K2GaF5 (P4/mmm)

This crystal was modelled from K2AlF5 (Cmmm) by replacing Al by Ga.

Structure relaxed by r2SCAN in our DFT code. Relaxed separately: the hybrid HSE06 (our DFT code), PBEsol (our DFT code) and the machine-learned potential PET-MAD-S 1.6.

Computing times, on virtual CPUs of a shared AMD EPYC server
Method | k-points | One run
r2SCAN (our DFT code) | 5×5×7 | 24 s on 1 CPU
PBEsol (our DFT code) | 5×5×7 | 15 s on 1 CPU
r2SCAN+D3(BJ)-ATM (our DFT code) | 5×5×7 | 13 s on 1 CPU
r2SCANh (our DFT code) | 3×3×4 | 36 s on 1 CPU
HSE06 (our DFT code) | 3×3×4 | 30 s on 1 CPU
PET-MAD-S 1.6 | n/a | under 1 s on 1 CPU
One run is the wall time to compute the 8-atom cell from scratch, at fixed geometry with those k-points, plus any analysis of its bands, orbitals and charges, which differs between methods. Semilocal runs correct the energies, forces and stresses of r2SCANh (our DFT code) and HSE06 (our DFT code) for a coarse k-mesh, and a single run's time leaves them out.

The HSE06 k-mesh is coarse, which can put its gap about 0.05 eV off.

The crystal is tetragonal (P4/mmm). Its primitive cell in fractional coordinates:
a, b, c = 5.914, 5.914, 3.852 Å; α, β, γ = 90°, 90°, 90°
F 0.5 0.5 0
F 0.2768 0.2768 0.5
F 0.7232 0.7232 0.5
F 0.7232 0.2768 0.5
F 0.2768 0.7232 0.5
Ga 0.5 0.5 0.5
K 0 0.5 0
K 0.5 0 0

Ga has 6 F at 1.87 to 1.93 Å.

Property | Method and value
Band gap (eV) | r2SCAN gives 6.70, HSE06 gives 7.92, PBEsol gives 5.73
Formation energy (eV/atom) | r2SCAN gives −3.041, HSE06 gives −2.914, PBEsol gives −2.799, PET-MAD-S 1.6 gives −3.063
Volume per atom (Å³) | r2SCAN gives 16.84, HSE06 gives 17.54, PBEsol gives 17.02, PET-MAD-S 1.6 gives 16.77
Mean static permittivity | r2SCAN gives 6.1, PBEsol gives 7.6
Bulk modulus (GPa) | HSE06 gives 25, PBEsol gives 26, PET-MAD-S 1.6 gives 29
Harmonic-mean electron mass (m_e) | r2SCAN gives 0.592, HSE06 gives 0.582, PBEsol gives 0.601

In r2SCAN the gap is nearly direct; the valence edge is mainly F p; the conduction edge is mainly K s. LDA in the program Quantum ESPRESSO disagrees on the volume per atom, giving 15.49 Å³.

At 0 K, r2SCAN finds no imaginary vibration at the zone centre, though PET-MAD-S 1.6 finds it unstable, with imaginary vibration in a supercell of 64 atoms (down to 36i cm⁻¹).